Relaxed structures: CaSO4

In CaSO4, every S atom was replaced by Se or Te. Each began in the structure of CaSO4, and the atoms and the lattice relaxed within its symmetry.

CaSO4 (P6222), relaxed in LDA (SIESTA):
{"group": "P6_222", "cell": {"a": 6.859, "c": 6.156}, "sites": [["Ca", "3c", 0, 0.5, "2/3"], ["O", "12k", 0.1388, 0.445, 0.3129], ["S", "3d", 0, 0.5, "1/6"]]}

CaSeO4 (P6222), relaxed in LDA (SIESTA):
{"group": "P6_222", "cell": {"a": 7.104, "c": 6.503}, "sites": [["Ca", "3c", 0, 0.5, "2/3"], ["O", "12k", 0.1446, 0.4389, 0.3332], ["Se", "3d", 0, 0.5, "1/6"]]}

CaSeO4 (P6222), held on the lattice of CaSO4, relaxed in PBEsol (Quantum ESPRESSO):
{"group": "P6_222", "cell": {"a": 6.962, "c": 6.249}, "sites": [["Ca", "3c", 0, 0.5, "2/3"], ["O", "12k", 0.1431, 0.4348, 0.3284], ["Se", "3d", 0, 0.5, "1/6"]]}
